Crystal record: MgCdHg2Te4 (R3m)

The starting structure is that of HgTe (F-43m), with 1/4 of the Hg replaced by Mg and 1/4 of the Hg replaced by Cd in one ordered arrangement.

The geometry is from r2SCAN (VASP, 450 eV cutoff) under symmetry constraints. Values from the hybrid HSE06 (VASP) and PBEsol (VASP) follow a separate relaxation.

Computing times, on virtual CPUs of a shared Intel Xeon server
Method | k-points | One run
r2SCAN (VASP) | 6×6×6 | 2.5 min on 2 CPUs
PBEsol (VASP) | 6×6×6 | 1.9 min on 1 CPU
HLE17 (VASP) | 6×6×6 | 15 min on 1 CPU
ωB97X (VASP) | 3×3×3 | 6 min on 2 CPUs
HSE06 (VASP) | 4×4×4 | 6.2 min on 16 CPUs
One run is the wall time to compute the 8-atom cell from scratch, at fixed geometry with those k-points, plus any analysis of its bands, orbitals and charges, which differs between methods. Semilocal runs correct the energies, forces and stresses of HSE06 (VASP) for a coarse k-mesh, and a single run's time leaves them out.

Spin-orbit coupling is left out of the properties listed below, though the crystal holds Hg and Te. The HSE06 k-mesh is coarse, which can put its gap about 0.05 eV off.

The crystal is trigonal (R3m). Its primitive cell in extended XYZ format, in Å:
8
Lattice="2.3172 4.0136 0 -2.3172 4.0136 0 0 -2.6757 15.064" pbc="T T T"
Mg 0 0 11.325
Cd 0 5.351 15.031
Te 0 5.351 12.178
Te 0 0 8.523
Te 0 2.676 4.722
Te 0 5.351 0.915
Hg 0 2.676 7.56
Hg 0 5.351 3.768

Property | Method and value
Band gap (eV) | r2SCAN gives 0.32, HSE06 gives 0.71, PBEsol gives 0.00
Formation energy (eV/atom) | r2SCAN gives −0.496, HSE06 gives −0.541, PBEsol gives −0.366
Volume per atom (Å³) | r2SCAN gives 35.03, HSE06 gives 34.94, PBEsol gives 34.22
Bulk modulus (GPa) | r2SCAN gives 40, PBEsol gives 40
Harmonic-mean electron mass (m_e) | r2SCAN gives 0.036
Harmonic-mean hole mass (m_e) | r2SCAN gives 0.09

In r2SCAN the valence edge is mainly Te p; the conduction edge is mainly Hg s and Te s. ωB97X typically makes a semiconductor's gap 4.2 eV too wide. The hybrid ωB97X in the program VASP disagrees on the band gap, giving 5.10 eV. mBJ in the program VASP has no result, as it failed a test of convergence.

At 0 K, PBEsol finds no imaginary vibration at the zone centre.